Relaxed structures: Sc15TaPt4Pd8Zn4

A second Ta atom was put on Sc sites at different distances from the first, in Ta-doped Sc4PtPd2Zn. All runs used one cell of 32 atoms, in which the atoms and the lattice relaxed.

Sc15TaPt4Pd8Zn4 (R3m), relaxed in r2SCAN:
{"group": "R3m", "cell": {"a": 9.295, "c": 23.017}, "sites": [["Pd", "3a", 0, 0, 0.2538], ["Pd", "3a", 0, 0, 0.7607], ["Pd", "9b", 0.0161, 0.5081, 0.2419], ["Pd", "9b", 0.1669, 0.3339, 0.0854], ["Pt", "3a", 0, 0, 0.006], ["Pt", "9b", 0.1754, 0.3507, 0.33], ["Sc", "3a", 0, 0, 0.1249], ["Sc", "3a", 0, 0, 0.3746], ["Sc", "3a", 0, 0, 0.8817], ["Sc", "9b", 0.0022, 0.5011, 0.3735], ["Sc", "9b", 0.0029, 0.5014, 0.6271], ["Sc", "9b", 0.003, 0.5015, 0.1217], ["Sc", "9b", 0.0052, 0.5026, 0.876], ["Ta", "3a", 0, 0, 0.6259], ["Zn", "3a", 0, 0, 0.506], ["Zn", "9b", 0.0113, 0.5056, 0.4999]]}

Sc15TaPt4Pd8Zn4 (R3m), relaxed in PBEsol:
{"group": "R3m", "cell": {"a": 9.22, "c": 22.797}, "sites": [["Pd", "3a", 0, 0, 0.2467], ["Pd", "3a", 0, 0, 0.7406], ["Pd", "9b", 0.1669, 0.3339, 0.0817], ["Pd", "9b", 0.1738, 0.3476, 0.5907], ["Pt", "3a", 0, 0, 0.4941], ["Pt", "9b", 0.0137, 0.5068, 0.5029], ["Sc", "3a", 0, 0, 0.1256], ["Sc", "3a", 0, 0, 0.3748], ["Sc", "3a", 0, 0, 0.6187], ["Sc", "9b", 0.1679, 0.3358, 0.4598], ["Sc", "9b", 0.1683, 0.3365, 0.7115], ["Sc", "9b", 0.1684, 0.3367, 0.2064], ["Sc", "9b", 0.1689, 0.3379, 0.9574], ["Ta", "3a", 0, 0, 0.8735], ["Zn", "3a", 0, 0, 0.9941], ["Zn", "9b", 0.172, 0.3439, 0.3335]]}

Sc15TaPt4Pd8Zn4 (R3m), relaxed in r2SCAN+D3(BJ):
{"group": "R3m", "cell": {"a": 9.236, "c": 22.855}, "sites": [["Pd", "3a", 0, 0, 0.2601], ["Pd", "3a", 0, 0, 0.7536], ["Pd", "9b", 0.0151, 0.5076, 0.7421], ["Pd", "9b", 0.1669, 0.3339, 0.5851], ["Pt", "3a", 0, 0, 0.506], ["Pt", "9b", 0.1745, 0.3489, 0.8303], ["Sc", "3a", 0, 0, 0.3815], ["Sc", "3a", 0, 0, 0.6253], ["Sc", "3a", 0, 0, 0.8747], ["Sc", "9b", 0.002, 0.501, 0.8737], ["Sc", "9b", 0.0031, 0.5015, 0.6219], ["Sc", "9b", 0.0032, 0.5016, 0.1268], ["Sc", "9b", 0.0053, 0.5027, 0.3757], ["Ta", "3a", 0, 0, 0.126], ["Zn", "3a", 0, 0, 0.0057], ["Zn", "9b", 0.0112, 0.5056, 0]]}

Sc7TaPt2Pd4Zn2 (Cm), close pair, relaxed in r2SCAN:
{"group": "Cm", "cell": {"a": 15.901, "b": 9.381, "c": 9.411, "beta": 125.74}, "sites": [["Pd", "2a", 0.2377, 0, 0.7125], ["Pd", "2a", 0.2475, 0.5, 0.2426], ["Pd", "2a", 0.2525, 0.5, 0.7574], ["Pd", "2a", 0.2623, 0, 0.2874], ["Pd", "4b", 0.0032, 0.2333, 0.7407], ["Pd", "4b", 0.4968, 0.2333, 0.2594], ["Pt", "2a", 0.0083, 0, 0.9866], ["Pt", "2a", 0.4917, 0, 0.0134], ["Pt", "4b", 0.25, 0.2601, 0], ["Sc", "2a", 0.1159, 0, 0.3557], ["Sc", "2a", 0.1212, 0.5, 0.8732], ["Sc", "2a", 0.1231, 0.5, 0.3701], ["Sc", "2a", 0.3769, 0.5, 0.6299], ["Sc", "2a", 0.3788, 0.5, 0.1268], ["Sc", "2a", 0.3841, 0, 0.6442], ["Sc", "4b", 0.123, 0.2499, 0.1187], ["Sc", "4b", 0.1274, 0.2551, 0.6299], ["Sc", "4b", 0.3726, 0.2551, 0.3701], ["Sc", "4b", 0.377, 0.2499, 0.8813], ["Ta", "2a", 0.1448, 0, 0.8925], ["Ta", "2a", 0.3552, 0, 0.1075], ["Zn", "2a", 0.0118, 0, 0.5259], ["Zn", "2a", 0.4882, 0, 0.4741], ["Zn", "4b", 0.25, 0.2389, 0.5]]}

Sc7TaPt2Pd4Zn2 (Cm), close pair, relaxed in PBEsol:
{"group": "Cm", "cell": {"a": 15.773, "b": 9.303, "c": 9.327, "beta": 125.7}, "sites": [["Pd", "2a", 0.2388, 0, 0.715], ["Pd", "2a", 0.2472, 0.5, 0.2416], ["Pd", "2a", 0.2528, 0.5, 0.7584], ["Pd", "2a", 0.2613, 0, 0.2851], ["Pd", "4b", 0.0025, 0.2336, 0.7411], ["Pd", "4b", 0.4975, 0.2336, 0.2588], ["Pt", "2a", 0.0062, 0, 0.9859], ["Pt", "2a", 0.4939, 0, 0.0141], ["Pt", "4b", 0.25, 0.2602, 0.9999], ["Sc", "2a", 0.1159, 0, 0.3563], ["Sc", "2a", 0.1208, 0.5, 0.8729], ["Sc", "2a", 0.124, 0.5, 0.3718], ["Sc", "2a", 0.376, 0.5, 0.6283], ["Sc", "2a", 0.3792, 0.5, 0.1271], ["Sc", "2a", 0.3842, 0, 0.6437], ["Sc", "4b", 0.1231, 0.2494, 0.1193], ["Sc", "4b", 0.1273, 0.2549, 0.63], ["Sc", "4b", 0.3727, 0.255, 0.37], ["Sc", "4b", 0.3769, 0.2494, 0.8807], ["Ta", "2a", 0.1438, 0, 0.8925], ["Ta", "2a", 0.3562, 0, 0.1076], ["Zn", "2a", 0.0112, 0, 0.5255], ["Zn", "2a", 0.4888, 0, 0.4746], ["Zn", "4b", 0.25, 0.2385, 0.5]]}

Sc7TaPt2Pd4Zn2 (Cm), close pair, relaxed in r2SCAN+D3(BJ):
{"group": "Cm", "cell": {"a": 15.791, "b": 9.324, "c": 9.348, "beta": 125.72}, "sites": [["Pd", "2a", 0.2384, 0, 0.7133], ["Pd", "2a", 0.2473, 0.5, 0.2425], ["Pd", "2a", 0.2527, 0.5, 0.7576], ["Pd", "2a", 0.2617, 0, 0.2868], ["Pd", "4b", 0.0025, 0.2342, 0.7409], ["Pd", "4b", 0.4974, 0.2342, 0.259], ["Pt", "2a", 0.0071, 0, 0.9868], ["Pt", "2a", 0.4929, 0, 0.0132], ["Pt", "4b", 0.25, 0.2609, 0.9999], ["Sc", "2a", 0.116, 0, 0.3566], ["Sc", "2a", 0.1206, 0.5, 0.8723], ["Sc", "2a", 0.1237, 0.5, 0.3714], ["Sc", "2a", 0.3763, 0.5, 0.6287], ["Sc", "2a", 0.3794, 0.5, 0.1278], ["Sc", "2a", 0.384, 0, 0.6434], ["Sc", "4b", 0.1233, 0.2496, 0.1196], ["Sc", "4b", 0.1272, 0.2552, 0.6295], ["Sc", "4b", 0.3728, 0.2552, 0.3704], ["Sc", "4b", 0.3768, 0.2496, 0.8804], ["Ta", "2a", 0.1445, 0, 0.8924], ["Ta", "2a", 0.3555, 0, 0.1076], ["Zn", "2a", 0.0115, 0, 0.5254], ["Zn", "2a", 0.4885, 0, 0.4747], ["Zn", "4b", 0.25, 0.239, 0.5]]}

Sc7TaPt2Pd4Zn2 (Cm), middle pair, relaxed in r2SCAN:
{"group": "Cm", "cell": {"a": 16.069, "b": 9.282, "c": 9.331, "beta": 124.62}, "sites": [["Pd", "2a", 0.2378, 0.5, 0.7024], ["Pd", "2a", 0.2447, 0, 0.2383], ["Pd", "2a", 0.2489, 0, 0.7491], ["Pd", "2a", 0.2736, 0.5, 0.3004], ["Pd", "4b", 0.006, 0.2363, 0.2731], ["Pd", "4b", 0.4886, 0.2626, 0.7308], ["Pt", "2a", 0.4907, 0.5, 0.0013], ["Pt", "2a", 0.494, 0, 0.9791], ["Pt", "4b", 0.2586, 0.2645, 0.0122], ["Sc", "2a", 0.116, 0.5, 0.3501], ["Sc", "2a", 0.1265, 0, 0.8775], ["Sc", "2a", 0.1282, 0, 0.3767], ["Sc", "2a", 0.1293, 0.5, 0.881], ["Sc", "2a", 0.3743, 0, 0.1196], ["Sc", "2a", 0.3762, 0, 0.6259], ["Sc", "4b", 0.1226, 0.2528, 0.1174], ["Sc", "4b", 0.1278, 0.248, 0.6357], ["Sc", "4b", 0.3737, 0.2437, 0.3707], ["Sc", "4b", 0.375, 0.2518, 0.8797], ["Ta", "2a", 0.3742, 0.5, 0.1256], ["Ta", "2a", 0.3792, 0.5, 0.6378], ["Zn", "2a", 0.0088, 0.5, 0.5055], ["Zn", "2a", 0.4923, 0.5, 0.488], ["Zn", "4b", 0.2503, 0.2642, 0.5012]]}

Sc7TaPt2Pd4Zn2 (Cm), middle pair, relaxed in PBEsol:
{"group": "Cm", "cell": {"a": 15.944, "b": 9.195, "c": 9.235, "beta": 124.55}, "sites": [["Pd", "2a", 0.2276, 0, 0.6981], ["Pd", "2a", 0.25, 0.5, 0.2466], ["Pd", "2a", 0.255, 0.5, 0.7598], ["Pd", "2a", 0.2618, 0, 0.2912], ["Pd", "4b", 0.0104, 0.246, 0.2719], ["Pd", "4b", 0.495, 0.2644, 0.7332], ["Pt", "2a", 0.0049, 0, 0.992], ["Pt", "2a", 0.0064, 0.5, 0.0186], ["Pt", "4b", 0.2433, 0.2414, 0.9919], ["Sc", "2a", 0.1247, 0.5, 0.8787], ["Sc", "2a", 0.126, 0.5, 0.3755], ["Sc", "2a", 0.371, 0, 0.1184], ["Sc", "2a", 0.3713, 0.5, 0.6213], ["Sc", "2a", 0.3744, 0.5, 0.1222], ["Sc", "2a", 0.3844, 0, 0.6475], ["Sc", "4b", 0.1243, 0.2471, 0.1205], ["Sc", "4b", 0.1265, 0.2557, 0.6312], ["Sc", "4b", 0.3724, 0.2525, 0.3663], ["Sc", "4b", 0.3769, 0.2463, 0.8819], ["Ta", "2a", 0.1181, 0, 0.3571], ["Ta", "2a", 0.1287, 0, 0.8779], ["Zn", "2a", 0.0085, 0, 0.513], ["Zn", "2a", 0.4923, 0, 0.4903], ["Zn", "4b", 0.2487, 0.2342, 0.4991]]}

Sc7TaPt2Pd4Zn2 (Cm), middle pair, relaxed in r2SCAN+D3(BJ):
{"group": "Cm", "cell": {"a": 15.972, "b": 9.217, "c": 9.264, "beta": 124.59}, "sites": [["Pd", "2a", 0.227, 0, 0.7006], ["Pd", "2a", 0.2505, 0.5, 0.2494], ["Pd", "2a", 0.2557, 0.5, 0.7617], ["Pd", "2a", 0.2628, 0, 0.2963], ["Pd", "4b", 0.0104, 0.2403, 0.2687], ["Pd", "4b", 0.4942, 0.2637, 0.7288], ["Pt", "2a", 0.0065, 0.5, 0.0207], ["Pt", "2a", 0.0076, 0, 0.9969], ["Pt", "4b", 0.2423, 0.2378, 0.9891], ["Sc", "2a", 0.1247, 0.5, 0.3756], ["Sc", "2a", 0.125, 0.5, 0.8789], ["Sc", "2a", 0.3712, 0, 0.1195], ["Sc", "2a", 0.3712, 0.5, 0.6219], ["Sc", "2a", 0.3737, 0.5, 0.1228], ["Sc", "2a", 0.384, 0, 0.6494], ["Sc", "4b", 0.125, 0.248, 0.1208], ["Sc", "4b", 0.1262, 0.2566, 0.6291], ["Sc", "4b", 0.3724, 0.2524, 0.3651], ["Sc", "4b", 0.3771, 0.2467, 0.8817], ["Ta", "2a", 0.1203, 0, 0.3612], ["Ta", "2a", 0.1266, 0, 0.8753], ["Zn", "2a", 0.0078, 0, 0.512], ["Zn", "2a", 0.4911, 0, 0.4933], ["Zn", "4b", 0.2496, 0.2357, 0.4989]]}

Sc7TaPt2Pd4Zn2 (R3m), far pair, relaxed in r2SCAN:
{"group": "R3m", "cell": {"a": 9.271, "c": 23.059}, "sites": [["Pd", "3a", 0, 0, 0.2457], ["Pd", "3a", 0, 0, 0.7303], ["Pd", "9b", 0.0051, 0.5026, 0.2622], ["Pd", "9b", 0.1676, 0.3353, 0.0817], ["Pt", "3a", 0, 0, 0.4974], ["Pt", "9b", 0.0212, 0.5106, 0.5034], ["Sc", "3a", 0, 0, 0.1257], ["Sc", "3a", 0, 0, 0.3746], ["Sc", "9b", 0.1672, 0.3343, 0.2057], ["Sc", "9b", 0.1684, 0.3369, 0.9569], ["Sc", "9b", 0.1694, 0.3388, 0.4592], ["Sc", "9b", 0.1696, 0.3391, 0.7126], ["Ta", "3a", 0, 0, 0.6175], ["Ta", "3a", 0, 0, 0.8746], ["Zn", "3a", 0, 0, 0.9928], ["Zn", "9b", 0.1757, 0.3514, 0.332]]}

Sc7TaPt2Pd4Zn2 (R3m), far pair, relaxed in PBEsol:
{"group": "R3m", "cell": {"a": 9.189, "c": 22.854}, "sites": [["Pd", "3a", 0, 0, 0.2311], ["Pd", "3a", 0, 0, 0.7468], ["Pd", "9b", 0.1676, 0.3353, 0.0946], ["Pd", "9b", 0.1688, 0.3375, 0.5823], ["Pt", "3a", 0, 0, 0.9964], ["Pt", "9b", 0.0143, 0.5072, 0.0028], ["Sc", "3a", 0, 0, 0.6262], ["Sc", "3a", 0, 0, 0.8741], ["Sc", "9b", 0.1679, 0.3359, 0.7061], ["Sc", "9b", 0.1686, 0.3372, 0.4573], ["Sc", "9b", 0.1699, 0.3398, 0.9594], ["Sc", "9b", 0.17, 0.3401, 0.2125], ["Ta", "3a", 0, 0, 0.1166], ["Ta", "3a", 0, 0, 0.3739], ["Zn", "3a", 0, 0, 0.4927], ["Zn", "9b", 0.1759, 0.3518, 0.8323]]}

Sc7TaPt2Pd4Zn2 (R3m), far pair, relaxed in r2SCAN+D3(BJ):
{"group": "R3m", "cell": {"a": 9.207, "c": 22.92}, "sites": [["Pd", "3a", 0, 0, 0.2543], ["Pd", "3a", 0, 0, 0.7692], ["Pd", "9b", 0.0027, 0.5014, 0.7512], ["Pd", "9b", 0.167, 0.3339, 0.5714], ["Pt", "3a", 0, 0, 0.0031], ["Pt", "9b", 0.1758, 0.3516, 0.3303], ["Sc", "3a", 0, 0, 0.126], ["Sc", "3a", 0, 0, 0.3744], ["Sc", "9b", 0.0017, 0.5008, 0.6273], ["Sc", "9b", 0.0043, 0.5022, 0.876], ["Sc", "9b", 0.0055, 0.5028, 0.3743], ["Sc", "9b", 0.0064, 0.5032, 0.1208], ["Ta", "3a", 0, 0, 0.6254], ["Ta", "3a", 0, 0, 0.8828], ["Zn", "3a", 0, 0, 0.5071], ["Zn", "9b", 0.0184, 0.5092, 0.5012]]}
